Crystal record: Co2TiAg (Pmm2)

Co2TiAg was built from Co2NiAg (Pmm2; itself made from Co by substitution) by replacing Ni by Ti.

VASP relaxed the cell in PBEsol, with PBE PAW potentials (Ti_sv, Co, Ag), a 450 eV cutoff, Gaussian smearing of 0.1 eV. A copy was also relaxed with the machine-learned potential MACE-MPA-0.

Computing times, on virtual CPUs of a shared server
Method | k-points | One run
PBEsol (VASP) | 13×8×8 | 4.3 min on 1 CPU
r2SCAN (VASP) | 13×8×8 | 8.9 min on 2 CPUs
MACE-MPA-0 | n/a | under 1 s on 1 CPU
One run is the wall time to compute the 4-atom cell from scratch, at fixed geometry with those k-points, plus any analysis of its bands, orbitals and charges, which differs between methods.

A machine-learned potential finds that this structure, once disturbed, distorts and gains at least 150 meV per atom. The plasma energy is the unscreened one, from the bands' slopes on the Fermi surface, which was sampled on a fine grid of its own, and not on the k-mesh. It is not the plasmon's energy, which is shifted by transitions between bands. Among metals that have been measured, Drude fits to optical data mostly come within 10% of such values for simple and noble metals. They are up to about 40% lower for transition metals and their compounds, and lower still for strongly correlated ones. The mean over directions is a root mean square. Bulk Co2TiAg was computed with parallel spins. At its relaxed geometry under PBEsol, the lower of two antiparallel starts ends within 15 meV per magnetic atom, so the true order is left open.

data_Co2TiAg
_symmetry_space_group_name_H-M 'Pmm2'
_symmetry_Int_Tables_number 25
_cell_length_a 2.748
_cell_length_b 3.985
_cell_length_c 4.795
_cell_angle_alpha 90
_cell_angle_beta 90
_cell_angle_gamma 90
loop_
_atom_site_label
_atom_site_fract_x
_atom_site_fract_y
_atom_site_fract_z
Co1 0.5 0 0.8103
Co2 0 0 0.3666
Ti1 0 0.5 0.6627
Ag1 0.5 0.5 0.1604

Property | PBEsol | MACE-MPA-0
Formation energy (eV/atom) | 0.132 | 0.154
Spin moment per atom (μB) | 0.30 | n/a
Volume per atom (Å³) | 13.13 | 14.09
Drude plasma energy (mean over directions), in eV | 3.54 | n/a

It has no band gap in PBEsol, and the states at the Fermi level are mainly Co d.

At 0 K, MACE-MPA-0 finds it unstable, with imaginary vibration in a supercell of 64 atoms (down to 89i cm⁻¹). In PBEsol it is unstable against its elements.